Relaxed structures: TiFe2

A uniaxial stress strained TiFe2 along [0001]. Positive strain is tensile. The atoms and the rest of the lattice relaxed, so that the only stress is the imposed one.

TiFe2 (P63/mmc), +1.2% uniaxial strain along [0001], spin-polarized, relaxed in PBE (VASP) (doubtful):
{"group": "P6_3/mmc", "cell": {"a": 4.749, "c": 7.846}, "sites": [["Fe", "2a", 0, 0, 0], ["Fe", "6h", 0.1689, 0.3379, 0.75], ["Ti", "4f", "1/3", "2/3", 0.0627]]}

TiFe2 (P63/mmc), +2.4% uniaxial strain along [0001], spin-polarized, relaxed in PBE (VASP) (doubtful):
{"group": "P6_3/mmc", "cell": {"a": 4.736, "c": 7.939}, "sites": [["Fe", "2a", 0, 0, 0], ["Fe", "6h", 0.1687, 0.3374, 0.75], ["Ti", "4f", "1/3", "2/3", 0.0631]]}

TiFe2 (P63/mmc), +3.6% uniaxial strain along [0001], spin-polarized, relaxed in PBE (VASP) (doubtful):
{"group": "P6_3/mmc", "cell": {"a": 4.723, "c": 8.032}, "sites": [["Fe", "2a", 0, 0, 0], ["Fe", "6h", 0.1685, 0.337, 0.75], ["Ti", "4f", "1/3", "2/3", 0.0636]]}

TiFe2 (P63/mmc), +3.6% uniaxial strain along [0001], other dimensions held, spin-polarized, relaxed in PBE (VASP) (doubtful):
{"group": "P6_3/mmc", "cell": {"a": 4.764, "c": 8.032}, "sites": [["Fe", "2a", 0, 0, 0], ["Fe", "6h", 0.1688, 0.3376, 0.75], ["Ti", "4f", "1/3", "2/3", 0.063]]}
